Relaxed structures: SrCuAs

The outermost plane of As on both faces of a (11-20) film of SrCuAs was replaced by P, Sb or Bi. The film has 12 atoms in its cell. They relaxed, at the in-plane lattice that an earlier step gave it.

A (11-20) film of SrCuAs, about 8 Å thick (on the ordered crystal's own axes), relaxed in PBEsol (our DFT code):
12
Lattice="4.3499 0 0 0 7.2154 0 0 0 19.248" pbc="T T F"
Sr 0 3.765 6.49
As 2.175 5.917 6.506
Cu 2.175 0.971 6.792
As 2.175 2.506 8.521
Cu 2.175 4.888 8.644
Sr 0 7.207 8.592
Cu 2.175 1.28 10.604
Sr 0 3.599 10.656
As 2.175 6.114 10.727
Cu 2.175 4.579 12.456
As 2.175 2.31 12.742
Sr 0 0.157 12.758

A (11-20) film of SrCuAs, about 8 Å thick (on the ordered crystal's own axes), relaxed in r2SCAN (VASP):
12
Lattice="4.3499 0 0 0 7.2154 0 0 0 19.248" pbc="T T F"
Sr 0 3.759 6.417
As 2.175 5.923 6.466
Cu 2.175 0.977 6.755
As 2.175 2.5 8.507
Cu 2.175 4.889 8.621
Sr 0 7.207 8.582
Cu 2.175 1.281 10.627
Sr 0 3.599 10.666
As 2.175 6.108 10.741
Cu 2.175 4.585 12.493
Sr 0 0.151 12.831
As 2.175 2.315 12.782

A (11-20) film of SrCuAs, about 8 Å thick (on the ordered crystal's own axes), relaxed in BLYP (SIESTA):
12
Lattice="4.3499 0 0 0 7.2154 0 0 0 19.248" pbc="T T F"
Sr 0 3.724 6.296
As 2.175 5.905 6.269
Cu 2.175 1.018 6.569
As 2.175 2.483 8.475
Cu 2.175 4.912 8.534
Sr 0 7.212 8.527
Cu 2.175 1.305 10.714
Sr 0 3.604 10.721
As 2.175 6.091 10.773
Cu 2.175 4.626 12.679
Sr 0 0.116 12.952
As 2.175 2.297 12.979

A (11-20) film of SrCuAs, about 8 Å thick (on the ordered crystal's own axes), with P for the outermost As, relaxed in PBEsol (our DFT code):
12
Lattice="4.3499 0 0 0 7.2154 0 0 0 19.2703" pbc="T T F"
Sr 0 3.856 6.513
P 2.175 5.917 6.649
Cu 2.175 0.888 6.823
As 2.175 2.495 8.502
Sr 0 7.205 8.623
Cu 2.175 4.892 8.661
Cu 2.175 1.285 10.609
Sr 0 3.597 10.647
As 2.175 6.103 10.769
Cu 2.175 4.496 12.447
P 2.175 2.309 12.621
Sr 0 0.248 12.758

A (11-20) film of SrCuAs, about 8 Å thick (on the ordered crystal's own axes), with P for the outermost As, relaxed in r2SCAN (VASP):
12
Lattice="4.3499 0 0 0 7.2154 0 0 0 19.2703" pbc="T T F"
Sr 0 3.844 6.445
P 2.175 5.922 6.609
Cu 2.175 0.895 6.784
As 2.175 2.49 8.489
Cu 2.175 4.896 8.633
Sr 0 7.208 8.615
Cu 2.175 1.288 10.637
Sr 0 3.6 10.655
As 2.175 6.097 10.781
Cu 2.175 4.503 12.486
P 2.175 2.314 12.661
Sr 0 0.237 12.825

A (11-20) film of SrCuAs, about 8 Å thick (on the ordered crystal's own axes), with P for the outermost As, relaxed in BLYP (SIESTA):
12
Lattice="4.3499 0 0 0 7.2154 0 0 0 19.2703" pbc="T T F"
Sr 0 3.81 6.327
P 2.175 5.901 6.423
Cu 2.175 0.928 6.595
As 2.175 2.477 8.455
Cu 2.175 4.923 8.547
Sr 0 -0.001 8.559
Cu 2.175 1.316 10.723
Sr 0 3.607 10.712
As 2.175 6.085 10.815
Cu 2.175 4.535 12.675
P 2.175 2.293 12.847
Sr 0 0.202 12.944

A (11-20) film of SrCuAs, about 8 Å thick (on the ordered crystal's own axes), with Sb for the outermost As, relaxed in PBEsol (our DFT code):
12
Lattice="4.3499 0 0 0 7.2154 0 0 0 19.2703" pbc="T T F"
Sb 2.175 5.942 6.241
Sr 0 3.562 6.473
Cu 2.175 1.096 6.793
Sr 0 0.015 8.614
As 2.175 2.524 8.596
Cu 2.175 4.899 8.59
Cu 2.175 1.292 10.68
Sr 0 3.622 10.656
As 2.175 6.132 10.674
Cu 2.175 4.704 12.477
Sr 0 7.17 12.797
Sb 2.175 2.334 13.03

A (11-20) film of SrCuAs, about 8 Å thick (on the ordered crystal's own axes), with Sb for the outermost As, relaxed in r2SCAN (VASP):
12
Lattice="4.3499 0 0 0 7.2154 0 0 0 19.2703" pbc="T T F"
Sb 2.175 5.948 6.194
Sr 0 3.558 6.391
Cu 2.175 1.101 6.757
Sr 0 0.013 8.602
As 2.175 2.518 8.579
Cu 2.175 4.9 8.562
Cu 2.175 1.293 10.708
Sr 0 3.62 10.669
As 2.175 6.126 10.691
Cu 2.175 4.709 12.513
Sr 0 7.166 12.88
Sb 2.175 2.34 13.076

A (11-20) film of SrCuAs, about 8 Å thick (on the ordered crystal's own axes), with Sb for the outermost As, relaxed in BLYP (SIESTA):
12
Lattice="4.3499 0 0 0 7.2154 0 0 0 19.2703" pbc="T T F"
Sb 2.175 5.94 5.933
Sr 0 3.529 6.27
Cu 2.175 1.131 6.602
Cu 2.175 4.926 8.432
Sr 0 0.015 8.569
As 2.175 2.497 8.56
Sr 0 3.622 10.701
As 2.175 6.105 10.711
Cu 2.175 1.318 10.838
Cu 2.175 4.739 12.668
Sr 0 7.137 13
Sb 2.175 2.333 13.337

A (11-20) film of SrCuAs, about 8 Å thick (on the ordered crystal's own axes), with Bi for the outermost As, relaxed in PBEsol (our DFT code):
12
Lattice="4.3499 0 0 0 7.2154 0 0 0 19.2703" pbc="T T F"
Bi 2.175 5.962 6.07
Sr 0 3.496 6.492
Cu 2.175 1.134 6.797
Sr 0 0.018 8.619
As 2.175 2.525 8.627
Cu 2.175 4.903 8.552
As 2.175 6.133 10.643
Cu 2.175 1.295 10.718
Sr 0 3.626 10.652
Cu 2.175 4.742 12.473
Sr 0 7.103 12.778
Bi 2.175 2.354 13.201

A (11-20) film of SrCuAs, about 8 Å thick (on the ordered crystal's own axes), with Bi for the outermost As, relaxed in r2SCAN (VASP):
12
Lattice="4.3499 0 0 0 7.2154 0 0 0 19.2703" pbc="T T F"
Bi 2.175 5.963 6.039
Sr 0 3.495 6.401
Cu 2.175 1.134 6.766
Cu 2.175 4.906 8.528
Sr 0 0.018 8.608
As 2.175 2.522 8.607
Cu 2.175 1.298 10.742
Sr 0 3.626 10.662
As 2.175 6.13 10.663
Cu 2.175 4.742 12.504
Sr 0 7.103 12.869
Bi 2.175 2.356 13.232

A (11-20) film of SrCuAs, about 8 Å thick (on the ordered crystal's own axes), with Bi for the outermost As, relaxed in BLYP (SIESTA):
12
Lattice="4.3499 0 0 0 7.2154 0 0 0 19.2703" pbc="T T F"
Bi 2.175 5.969 5.696
Sr 0 3.466 6.283
Cu 2.175 1.153 6.626
Cu 2.175 4.933 8.349
Sr 0 0.023 8.586
As 2.175 2.495 8.602
Sr 0 3.63 10.684
As 2.175 6.102 10.668
Cu 2.175 1.325 10.922
Cu 2.175 4.761 12.644
Sr 0 7.074 12.987
Bi 2.175 2.361 13.574
